Tetragonal CaPdCl4 from first principles

CaPdCl4 was built from SrCuF4 (I4/mcm) by replacing F by Cl, then replacing Sr by Ca, then replacing Cu by Pd.

The geometry is from HSE06 (VASP, 500 eV cutoff) under symmetry constraints. Values from r2SCAN (VASP), the machine-learned potential MACE-MPA-0 and PBEsol (VASP) follow a separate relaxation.

Computing times, on virtual CPUs of a shared Intel Xeon server
Method | k-points | One run
HSE06 (VASP) | 2×2×2 | not given
PBEsol (VASP) | 6×6×6 | not given
r2SCAN (VASP) | 6×6×6 | not given
MACE-MPA-0 | n/a | under 1 s on 1 CPU
PBEsol+DMFT (w2dynamics) | 6×6×6 | 29 min on 8 CPUs
One run is the wall time to compute the 12-atom cell from scratch, at fixed geometry with those k-points, plus any analysis of its bands, orbitals and charges, which differs between methods. Semilocal runs correct the energies, forces and stresses of HSE06 (VASP) for a coarse k-mesh, and a single run's time leaves them out. DMFT's k-points and times are for primitive cells, which can have fewer atoms, and one run covers its bands and all the iterations of its loop.

The HSE06 k-mesh is coarse, which can put its gap about 0.1 eV off.

The crystal is tetragonal (I4/mcm). Its primitive cell in fractional coordinates:
a, b, c = 7.817, 7.817, 7.817 Å; α, β, γ = 128.57°, 128.57°, 75.7°
Cl 0.8034 0.3034 0.8442
Cl 0.1966 0.6966 0.1558
Cl 0.3034 0.4592 0.5
Cl 0.6966 0.5408 0.5
Cl 0.4592 0.9592 0.1558
Cl 0.5408 0.0408 0.8442
Cl 0.9592 0.8034 0.5
Cl 0.0408 0.1966 0.5
Pd 0.5 0 0.5
Pd 0 0.5 0.5
Ca 0.25 0.25 0
Ca 0.75 0.75 0

Ca has 8 Cl at 2.91 Å; Pd has 4 Cl at 2.31 Å.

Property | HSE06 | r2SCAN | MACE-MPA-0 | PBEsol
Band gap (eV) | 2.41 | 0.97 | n/a | 0.67
Formation energy (eV/atom) | −1.560 | −1.645 | −1.486 | −1.445
Volume per atom (Å³) | 23.66 | 23.39 | 24.53 | 22.57
Bulk modulus (GPa) | n/a | n/a | 37 | n/a
Harmonic-mean electron mass (m_e) | n/a | 0.702 | n/a | 0.639
Harmonic-mean hole mass (m_e) | n/a | 2.11 | n/a | 1.84

In HSE06 the gap is indirect; the valence edge is mainly Pd d and Cl p; the conduction edge is mainly Pd d and Cl p. Dynamical mean-field theory (PBEsol+DMFT in w2dynamics; U = 5.2 eV and J = 0.7 eV on Pd d; a static U of 4 eV on Cl p) describes the paramagnet at 600 K. Such results depend on U and J, and a gap is typically 0.6 eV off. The paramagnet is an insulator, whose states are 75% Pd d just below the gap and 50% just above. It has a gap of about 0.9 eV and no large unscreened d moment.

At 0 K, MACE-MPA-0 finds no imaginary vibration at the zone centre.